Relaxed structures: Ga3AlO6

One point defect at a time was put into Ga3AlO6: Al-on-Ga antisite (site 1 of 3); Al-on-Ga antisite (site 3 of 3). The perfect cell has 30 atoms. Its lattice was held, and the atoms relaxed.

A neutral Al-on-Ga antisite (site 1 of 3) in Ga3AlO6 (Cm), 30-atom cell, relaxed in PBE (VASP):
30
Lattice="-1.3766 -3.0562 5.6607 -4.812 -1.5281 -5.6808 6.1885 -4.5844 0.0201" pbc="T T T"
O 1.022 -4.582 -4.165
Ga -3.287 -3.046 -3.912
O -1.375 -3.054 -3.211
O 2.705 -6.057 -2.438
O -3.472 -4.585 -2.434
Ga -1.516 -4.587 -1.787
Ga -1.508 -1.521 -1.796
O 0.476 -7.639 -1.446
O 0.469 -4.591 -1.408
Al 1.396 -6.117 -1.155
Al -4.793 -4.574 -1.166
Al 1.393 -3.062 -1.177
O -1.869 -6.125 -0.624
O 4.348 -4.579 -0.602
O -1.87 -3.049 -0.636
O 1.802 -6.176 0.596
O -4.391 -4.521 0.584
O 1.84 -3.057 0.562
Ga -1.366 -6.126 1.156
Ga 4.83 -4.573 1.184
Ga -1.413 -3.055 1.153
O -0.414 -4.577 1.471
O -0.407 -1.538 1.47
Al 1.513 -7.639 1.806
Ga 1.522 -4.596 1.761
O -2.811 -3.057 2.423
O 3.435 -4.586 2.468
O 1.327 -6.167 3.208
Ga 3.302 -6.116 3.879
O -0.888 -4.58 4.237

A neutral Al-on-Ga antisite (site 3 of 3) in Ga3AlO6 (Cm), 30-atom cell, relaxed in PBE (VASP):
30
Lattice="-1.3766 -3.0562 5.6607 -4.812 -1.5281 -5.6808 6.1885 -4.5844 0.0201" pbc="T T T"
O 0.968 -4.587 -4.189
Ga -3.313 -3.062 -3.898
O -1.379 -3.056 -3.188
O 2.716 -6.118 -2.42
O -3.475 -4.578 -2.432
Ga -1.511 -4.573 -1.766
Ga -1.506 -1.543 -1.783
O 0.481 -7.638 -1.435
O 0.48 -4.581 -1.43
Al 1.385 -6.109 -1.169
Al -4.809 -4.586 -1.187
Al 1.393 -3.058 -1.163
O -1.853 -6.115 -0.622
O 4.346 -4.585 -0.624
O -1.824 -3.055 -0.563
O 1.814 -6.103 0.568
O -4.378 -4.595 0.551
O 1.838 -3.055 0.572
Ga -1.382 -6.099 1.166
Ga 4.802 -4.598 1.172
Al -1.395 -3.056 1.16
O -0.447 -4.523 1.458
O -0.45 -1.587 1.455
Ga 1.533 -7.641 1.775
Ga 1.504 -4.578 1.78
O -2.721 -3.057 2.401
O 3.431 -4.583 2.475
O 1.336 -6.113 3.233
Ga 3.312 -6.11 3.874
O -0.895 -4.59 4.226
